Computed properties of Sr2Cu3Sn (R-3m)

Sr2Cu3Sn was modelled from Sr2Rh3Sn (R-3m) by replacing Rh by Cu.

Method
We optimised the atoms and lattice with plane-wave r2SCAN in our DFT code, keeping the symmetry. For comparison we relaxed it with the hybrid HSE06 (our DFT code).

Computing times, on virtual CPUs of a shared Intel Xeon server
Method | k-points | One run
r2SCAN (our DFT code) | 9×9×9 | 2 min on 1 CPU
r2SCAN+D3(BJ)-ATM+SOC (our DFT code) | 9×9×9 | 2.1 min on 8 CPUs
HSE06 (our DFT code) | 7×7×7 | 1.7 min on 6 CPUs
One run is the wall time to compute the 6-atom cell from scratch, at fixed geometry with those k-points, plus any analysis of its bands, orbitals and charges, which differs between methods.

A machine-learned potential finds that this structure, once disturbed, distorts and gains at least 31 meV per atom. The plasma energy is the unscreened one, from the bands' slopes on the Fermi surface, which was sampled on a fine grid of its own, and not on the k-mesh. It is not the plasmon's energy, which is shifted by transitions between bands. Among metals that have been measured, Drude fits to optical data mostly come within 10% of such values for simple and noble metals. They are up to about 40% lower for transition metals and their compounds, and lower still for strongly correlated ones. The mean over directions is a root mean square. The product ρλ of resistivity and mean free path follows from the Fermi surface alone, which was sampled on a fine grid of its own, and not on the k-mesh. It assumes one mean free path λ for all electrons, and gives neither ρ nor λ by itself. The smaller it is, the less resistivity a thin film's or wire's surfaces add. As a guide to real films it is rough: among metals that have been measured, fits to resistivity against thickness match it for some, and are larger for most, at times tenfold. The mean over directions is a harmonic one, and can be far from the value in any one direction: here the values in the basal plane and along c differ by a factor of up to 1.6. HSE06 tends to make a metal's bands too wide and its moments too large, so a GGA is often nearer to measurement.

Structure
The crystal is trigonal (R-3m). Its primitive cell in POSCAR format:
Sr2Cu3Sn
1.0
2.8833 1.6647 4.4833
-2.8833 1.6647 4.4833
0 -3.3293 4.4833
Sr Cu Sn
2 3 1
Direct
0.3748 0.3748 0.3748
0.6252 0.6252 0.6252
0 0 0.5
0.5 0 0
0 0.5 0
0 0 0

Properties
Property | r2SCAN | HSE06
Formation energy (eV/atom) | −0.102 | −0.124
Volume per atom (Å³) | 21.52 | 22.41
Drude plasma energy (mean over directions), in eV | 4.77 | n/a
Resistivity times mean free path, ρλ (mean over directions), in 10⁻¹⁶ Ω m² | 14.8 | n/a

It has no band gap in r2SCAN. It has none in HSE06 either. VdW-DF2 in the program VASP disagrees on the volume per atom, giving 24.31 Å³.

Stability
At 0 K, PBEsol in our DFT code finds it unstable, with imaginary vibration at the zone centre (down to 33i cm⁻¹).